Computed properties of Pb5Si2C (P3m1)

Pb5Si2C was modelled from Ge5Si2C (P3m1; itself made from Ge by substitution) by replacing Ge by Pb.

r2SCAN: meta-GGA DFT (our DFT code), gave the structure
HSE06: hybrid DFT (our DFT code), relaxed for itself
PBEsol: plane-wave DFT (our DFT code), relaxed for itself

Computing times, on virtual CPUs of a shared AMD EPYC server
Method | k-points | One run
r2SCAN (our DFT code) | 10×10×3 | 93 s on 1 CPU
PBEsol (our DFT code) | 10×10×3 | 52 s on 1 CPU
mBEEF (VASP) | 10×10×3 | not given
LAK (VASP) | 10×10×3 | not given
HSE06 (our DFT code) | 8×8×3 | 61 s on 6 CPUs
HISS (our DFT code) | 8×8×3 | 60 s on 6 CPUs
One run is the wall time to compute the 8-atom cell from scratch, at fixed geometry with those k-points, plus any analysis of its bands, orbitals and charges, which differs between methods.

An atom moved by 0.9 Å as the cell relaxed, so its bonds may not be those that it was built with. The cell's proportions changed by 67% as it relaxed. A machine-learned potential finds that this structure, once disturbed, distorts and gains at least 119 meV per atom. The formation energy's elemental references include diamond-cubic C. HSE06 tends to make a metal's bands too wide and its moments too large, so a GGA is often nearer to measurement. The density of states is a broadened average over interpolated bands, and can be 20% or more from the value at the Fermi level itself.

The crystal is trigonal (P3m1). Its primitive cell in fractional coordinates:
a, b, c = 3.604, 3.604, 19.872 Å; α, β, γ = 90°, 90°, 120°
C 0 0 0.565
Si 0 0 0.4761
Si 0 0 0.0774
Pb 0 0 0.9378
Pb 0.3333 0.6667 0.3796
Pb 0.6667 0.3333 0.6166
Pb 0.6667 0.3333 0.7742
Pb 0.3333 0.6667 0.1734

Method | Formation energy (eV/atom) | Volume per atom (Å³) | Density of states at E_F (states/eV per atom) | Highest phonon at Γ (cm⁻¹)
r2SCAN | 0.557 | 27.95 | 0.33 | 879
HSE06 | 0.618 | 27.60 | 0.29 | 879
PBEsol | 0.577 | 26.11 | 0.40 | 855

It has no band gap in r2SCAN, and the states at the Fermi level are mainly Pb p and Si p. It has none in HSE06 or HISS either. With 13×13×4 k-points in place of 10×10×3, r2SCAN gives a density of states at E_F of 0.30 states/eV per atom. LAK in the program VASP disagrees on the volume per atom, giving 30.66 Å³.

At 0 K, r2SCAN finds a vibration that is very soft or unstable. In r2SCAN it is unstable against its elements.